Relaxed structures: SiGe

Films of SiGe were cut with (001) or (100) faces. Hydrogen caps every broken bond. Indices refer to the conventional cell of the ordered crystal (Pmma). On the cubic axes of the simpler crystal in which Si and Ge aren't told apart, (001) is of the type {100} and (100) is of the type {110}. The in-plane lattice was held at the bulk's, and all atoms relaxed.

SiGe (Pmma), relaxed in HSE06:
{"group": "Pmma", "cell": {"a": 3.931, "b": 3.931, "c": 16.64}, "sites": [["Ge", "2e", 0.25, 0, 0.5432], ["Ge", "2f", 0.25, 0.5, 0.63], ["Ge", "2f", 0.25, 0.5, 0.9565], ["Si", "2e", 0.25, 0, 0.2067], ["Si", "2e", 0.25, 0, 0.8734], ["Si", "2f", 0.25, 0.5, 0.2868]]}

The (001) surface of SiGe (Pmma), 16.6 Å film, hydrogen-capped, relaxed in HSE06:
16
Lattice="3.9306 0 0 0 3.9315 0 0 0 30.0217" pbc="T T F"
H 2.164 1.966 6.492
H 3.732 1.966 6.492
Ge 0.983 1.966 7.443
Si 0.983 0 8.802
Si 2.948 0 10.134
Si 2.948 1.966 11.464
Ge 0.983 1.966 12.848
Ge 0.983 0 14.292
Ge 2.948 0 15.73
Ge 2.948 1.966 17.173
Si 0.983 1.966 18.557
Si 0.983 0 19.888
Si 2.948 0 21.219
Ge 2.948 1.966 22.578
H 0.199 1.966 23.529
H 1.767 1.966 23.529

The (100) surface of SiGe (Pmma), 7.8 Å film, hydrogen-capped, relaxed in HSE06:
36
Lattice="3.9315 0 0 0 16.6401 0 0 0 21.4301" pbc="T T F"
H 1.966 5.283 6.532
H 0 8.438 6.481
H 1.966 16.528 6.493
H 0 2.99 6.632
H 1.966 11.011 6.582
H 0 14.09 6.632
Ge 1.966 0.745 7.773
Si 0 2.098 7.829
Ge 1.966 6.171 7.792
Ge 0 7.582 7.761
Si 1.966 11.88 7.797
Si 0 13.187 7.825
Si 1.966 4.78 9.74
Ge 0 9.032 9.721
Ge 1.966 10.472 9.733
Si 0 14.537 9.747
Ge 1.966 15.917 9.727
Si 0 3.449 9.752
Ge 1.966 0.723 11.704
Si 0 2.103 11.683
Ge 1.966 6.168 11.697
Ge 0 7.608 11.709
Si 1.966 11.86 11.69
Si 0 13.191 11.678
Si 0 3.453 13.606
Si 1.966 4.76 13.634
Ge 1.966 10.469 13.638
Si 0 14.542 13.601
Ge 0 9.059 13.669
Ge 1.966 15.895 13.657
H 0 2.55 14.798
H 1.966 5.63 14.848
H 0 13.65 14.798
H 1.966 0.112 14.937
H 0 8.202 14.949
H 1.966 11.357 14.898
